Computed properties of Na2SO3 (P21/c)

Na2SO3 was built from Ag2SO3 (P21/c) by replacing Ag by Na.

VASP relaxed the cell in r2SCAN, with PBE PAW potentials (O, Na_pv, S), a 520 eV cutoff, Gaussian smearing of 0.02 eV. That geometry also served for the hybrid HSE06 (VASP). A copy was also relaxed with PBEsol (Quantum ESPRESSO).

Computing times, on virtual CPUs of a shared Intel Xeon server
Method | k-points | One run
r2SCAN (VASP) | 6×3×3 | not given
PBEsol (Quantum ESPRESSO) | 6×3×3 | 3.2 min on 16 CPUs
HSE06 (VASP) | 3×2×2 | not given
One run is the wall time to compute the 24-atom cell from scratch, at fixed geometry with those k-points, plus any analysis of its bands, orbitals and charges, which differs between methods.

The cell's proportions changed by 57% as it relaxed. The formation energy's elemental references include the S8 molecule.

data_Na2SO3
_symmetry_space_group_name_H-M 'P21/c'
_symmetry_Int_Tables_number 14
_cell_length_a 5.436
_cell_length_b 6.012
_cell_length_c 10.854
_cell_angle_alpha 90
_cell_angle_beta 119.8
_cell_angle_gamma 90
loop_
_atom_site_label
_atom_site_fract_x
_atom_site_fract_y
_atom_site_fract_z
O1 0.1244 0.258 0.1232
O2 0.2635 0.2131 0.4441
O3 0.6224 0.2503 0.1929
S1 0.3324 0.1625 0.0809
Na1 0.0105 0.4891 0.2588
Na2 0.3252 0.6584 0.0778

S has 3 O at 1.53 Å.

Method | Band gap (eV) | Formation energy (eV/atom) | Volume per atom (Å³) | Harmonic-mean electron mass (m_e)
r2SCAN | 5.55 | −1.866 | 12.82 | 1.975
HSE06 | 6.59 | n/a | n/a | n/a
PBEsol | 4.90 | −1.739 | 13.20 | n/a

In r2SCAN the gap is nearly direct; the valence edge is mainly O p and S p; the conduction edge is mainly O p and S p.

At 0 K, the machine-learned potential SevenNet-0 finds no imaginary vibration in a supercell of 48 atoms.